Relaxed structures: InAlS3

Films of InAlS3 with (11-20) faces were cut to different thicknesses. Each has the bulk's composition, and bare surfaces. Indices refer to the conventional cell of the ordered crystal (R3c). The in-plane lattice was held at the bulk's, and all atoms relaxed.

The (11-20) surface of InAlS3 (R3c), 6.3 Å film, relaxed in PBEsol (GPAW):
20
Lattice="9.1806 0.0001 0 -0.5421 6.6585 0 0 0 18.6695" pbc="T T F"
S 8.054 1.006 6.61
S 2.306 3.348 6.613
S 5.154 5.476 6.79
In 5.801 1.264 7.756
In 0.901 1.8 7.928
Al 3.264 4.834 7.965
Al 7.218 5.717 7.962
S 0.303 5.739 8.347
S 3.527 0.642 8.558
S 6.665 3.465 8.803
S 6.936 0.136 9.867
S 3.256 3.972 10.112
S 0.574 2.41 10.322
Al 3.535 1.505 10.704
Al 7.49 2.388 10.708
In 0.63 5.13 10.741
In 5.53 4.593 10.914
S 5.425 2.147 11.88
S 2.577 0.019 12.056
S 7.783 4.335 12.059

The (11-20) surface of InAlS3 (R3c), 9.4 Å film, relaxed in PBEsol (GPAW):
30
Lattice="9.1806 0.0001 0 -0.5421 6.6585 0 0 0 21.8182" pbc="T T F"
S 2.423 3.613 6.266
S 7.768 1.182 6.69
S 5.652 4.701 6.813
In 0.433 2.837 7.507
Al 3.517 5.037 7.639
In 5.663 2.201 7.729
Al 7.172 5.927 8.118
S 3.751 0.68 8.251
S 0.162 5.295 8.255
S 6.937 3.184 9.534
S 3.434 3.986 9.66
S 0.665 1.905 9.816
S 6.298 6.538 10.109
Al 2.93 1.734 10.5
In 0.829 4.447 10.605
In 5.419 4.447 11.213
Al 7.52 1.734 11.319
S 1.708 6.538 11.709
S 5.255 1.905 12.002
S 8.025 3.987 12.158
S 2.346 3.184 12.284
S 8.341 0.68 13.567
S 4.752 5.295 13.563
Al 2.582 5.927 13.7
In 1.073 2.201 14.089
Al 8.107 5.037 14.179
In 5.023 2.837 14.311
S 1.061 4.701 15.006
S 3.178 1.182 15.128
S 7.013 3.614 15.552

The (11-20) surface of InAlS3 (R3c), 12.6 Å film, relaxed in PBEsol (GPAW):
40
Lattice="9.1806 0.0001 0 -0.5421 6.6585 0 0 0 24.9668" pbc="T T F"
S 2.359 3.482 6.371
S 8.166 0.9 6.625
S 5.137 5.582 6.836
In 1.078 1.831 7.661
Al 3.069 5.041 7.811
In 5.83 1.286 7.85
Al 7.306 5.647 7.981
S 0.39 5.612 8.441
S 3.461 0.792 8.638
S 6.763 3.405 8.956
S 6.984 0.08 9.84
S 3.281 4.134 9.902
S 0.673 2.243 10.109
Al 2.982 1.87 10.845
In 0.846 4.836 10.771
Al 7.607 2.088 10.918
In 5.474 4.686 10.973
S 5.238 2.157 11.663
S 7.871 4.25 11.992
S 2.412 0.007 12.155
S 2.141 3.336 12.812
S 8.142 0.921 12.975
S 4.967 5.486 13.304
In 5.745 1.357 13.994
Al 7.336 5.417 14.049
Al 2.711 5.199 14.122
In 1.117 1.506 14.196
S 0.402 5.572 14.858
S 3.552 0.804 15.065
S 6.713 3.409 15.127
S 7.034 0.075 16.01
S 3.19 4.121 16.329
S 0.661 2.283 16.526
Al 7.577 2.318 16.986
In 5.559 4.616 17.116
Al 3.34 1.712 17.156
In 0.807 5.161 17.306
S 5.408 2.253 18.131
S 7.895 4.229 18.342
S 2.63 0.153 18.596
